Relaxed structures: MgSc2B6

Films of MgSc2B6 with (10-10) faces were cut to different thicknesses. Each has the bulk's composition, and bare surfaces. Indices refer to the conventional cell of the ordered crystal (P6/mmm). On the hexagonal axes of the simpler crystal in which Mg and Sc aren't told apart, (10-10) is of the type {11-20}. The in-plane lattice was held at the bulk's, and all atoms relaxed.

The (10-10) surface of MgSc2B6 (P6/mmm), 4.7 Å film, relaxed in r2SCAN:
9
Lattice="5.4046 0 0 0 3.5182 0 0 0 16.1248" pbc="T T F"
Sc 0 0 6.418
B 1.894 1.759 6.643
B 3.511 1.759 6.643
Mg 2.702 0 8.062
B 0.867 1.759 8.062
B 4.538 1.759 8.062
B 1.894 1.759 9.481
B 3.511 1.759 9.481
Sc 0 0 9.707

The (10-10) surface of MgSc2B6 (P6/mmm), 4.7 Å film, relaxed in PBEsol:
9
Lattice="5.3795 0 0 0 3.4863 0 0 0 16.1248" pbc="T T F"
Sc 0 0 6.441
B 1.88 1.743 6.641
B 3.499 1.743 6.641
Mg 2.69 0 8.062
B 0.861 1.743 8.062
B 4.518 1.743 8.062
B 1.88 1.743 9.484
B 3.499 1.743 9.484
Sc 0 0 9.684

The (10-10) surface of MgSc2B6 (P6/mmm), 9.3 Å film, relaxed in r2SCAN:
18
Lattice="5.4046 0 0 0 3.5182 0 0 0 20.7836" pbc="T T F"
Sc 0 0 6.399
B 1.905 1.759 6.659
B 3.499 1.759 6.659
B 0.87 1.759 8.035
B 4.535 1.759 8.035
Mg 2.702 0 8.093
Sc 0 0 9.588
B 1.805 1.759 9.636
B 3.6 1.759 9.636
B 0.897 1.759 11.148
B 4.507 1.759 11.148
Sc 2.702 0 11.196
Mg 0 0 12.69
B 1.833 1.759 12.749
B 3.572 1.759 12.749
B 0.797 1.759 14.125
B 4.608 1.759 14.125
Sc 2.702 0 14.385

The (10-10) surface of MgSc2B6 (P6/mmm), 9.3 Å film, relaxed in PBEsol:
18
Lattice="5.3795 0 0 0 3.4863 0 0 0 20.7836" pbc="T T F"
Sc 0 0 6.429
B 1.891 1.743 6.668
B 3.488 1.743 6.668
B 0.865 1.743 8.049
B 4.515 1.743 8.049
Mg 2.69 0 8.11
Sc 0 0 9.592
B 1.796 1.743 9.64
B 3.584 1.743 9.64
B 0.894 1.743 11.144
B 4.485 1.743 11.144
Sc 2.69 0 11.192
Mg 0 0 12.673
B 1.825 1.743 12.734
B 3.554 1.743 12.734
B 0.799 1.743 14.116
B 4.581 1.743 14.116
Sc 2.69 0 14.355

The (10-10) surface of MgSc2B6 (P6/mmm), 14.0 Å film, relaxed in r2SCAN:
27
Lattice="5.4046 0 0 0 3.5182 0 0 0 25.4424" pbc="T T F"
Sc 0 0 6.39
B 1.905 1.759 6.651
B 3.5 1.759 6.651
B 0.87 1.759 8.024
B 4.535 1.759 8.024
Mg 2.702 0 8.085
Sc 0 0 9.576
B 1.802 1.759 9.626
B 3.602 1.759 9.626
Sc 2.702 0 11.167
B 0.897 1.759 11.153
B 4.507 1.759 11.153
Mg 0 0 12.721
B 1.814 1.759 12.721
B 3.59 1.759 12.721
Sc 2.702 0 14.275
B 0.897 1.759 14.29
B 4.507 1.759 14.29
B 1.802 1.759 15.816
B 3.602 1.759 15.816
Sc 0 0 15.867
Mg 2.702 0 17.358
B 0.87 1.759 17.418
B 4.535 1.759 17.418
B 1.905 1.759 18.791
B 3.5 1.759 18.791
Sc 0 0 19.053

The (10-10) surface of MgSc2B6 (P6/mmm), 14.0 Å film, relaxed in PBEsol:
27
Lattice="5.3795 0 0 0 3.4863 0 0 0 25.4424" pbc="T T F"
Sc 0 0 6.427
B 1.89 1.743 6.67
B 3.489 1.743 6.67
B 0.865 1.743 8.049
B 4.515 1.743 8.049
Mg 2.69 0 8.111
Sc 0 0 9.59
B 1.792 1.743 9.641
B 3.588 1.743 9.641
Sc 2.69 0 11.173
B 0.895 1.743 11.159
B 4.484 1.743 11.159
Mg 0 0 12.721
B 1.807 1.743 12.721
B 3.573 1.743 12.721
Sc 2.69 0 14.269
B 0.895 1.743 14.284
B 4.484 1.743 14.284
B 1.792 1.743 15.802
B 3.588 1.743 15.802
Sc 0 0 15.852
Mg 2.69 0 17.332
B 0.865 1.743 17.393
B 4.515 1.743 17.393
B 1.89 1.743 18.773
B 3.489 1.743 18.773
Sc 0 0 19.015

The (10-10) surface of MgSc2B6 (P6/mmm), 18.6 Å film, relaxed in r2SCAN:
36
Lattice="5.4046 0 0 0 3.5182 0 0 0 30.1012" pbc="T T F"
Sc 0 0 6.372
B 1.903 1.759 6.638
B 3.501 1.759 6.638
B 0.871 1.759 8.014
B 4.534 1.759 8.014
Mg 2.702 0 8.071
Sc 0 0 9.563
B 1.801 1.759 9.615
B 3.604 1.759 9.615
B 0.9 1.759 11.143
B 4.505 1.759 11.143
Sc 2.702 0 11.153
Mg 0 0 12.711
B 1.811 1.759 12.711
B 3.594 1.759 12.711
Sc 2.702 0 14.266
B 0.905 1.759 14.279
B 4.5 1.759 14.279
Sc 0 0 15.835
B 1.798 1.759 15.822
B 3.607 1.759 15.822
Mg 2.702 0 17.39
B 0.892 1.759 17.391
B 4.513 1.759 17.391
Sc 0 0 18.948
B 1.802 1.759 18.959
B 3.602 1.759 18.959
Sc 2.702 0 20.538
B 0.902 1.759 20.486
B 4.503 1.759 20.486
Mg 0 0 22.031
B 1.832 1.759 22.088
B 3.573 1.759 22.088
B 0.799 1.759 23.463
B 4.606 1.759 23.463
Sc 2.702 0 23.729

The (10-10) surface of MgSc2B6 (P6/mmm), 18.6 Å film, relaxed in PBEsol:
36
Lattice="5.3795 0 0 0 3.4863 0 0 0 30.1012" pbc="T T F"
Sc 0 0 6.422
B 1.889 1.743 6.667
B 3.491 1.743 6.667
B 0.866 1.743 8.049
B 4.514 1.743 8.049
Mg 2.69 0 8.107
Sc 0 0 9.588
B 1.79 1.743 9.64
B 3.589 1.743 9.64
Sc 2.69 0 11.169
B 0.897 1.743 11.159
B 4.482 1.743 11.159
Mg 0 0 12.721
B 1.803 1.743 12.721
B 3.576 1.743 12.721
Sc 2.69 0 14.27
B 0.903 1.743 14.284
B 4.477 1.743 14.284
Sc 0 0 15.831
B 1.787 1.743 15.818
B 3.592 1.743 15.818
Mg 2.69 0 17.381
B 0.886 1.743 17.38
B 4.493 1.743 17.38
Sc 0 0 18.932
B 1.792 1.743 18.942
B 3.587 1.743 18.942
Sc 2.69 0 20.513
B 0.9 1.743 20.461
B 4.48 1.743 20.461
Mg 0 0 21.994
B 1.824 1.743 22.052
B 3.555 1.743 22.052
B 0.801 1.743 23.434
B 4.579 1.743 23.434
Sc 2.69 0 23.679
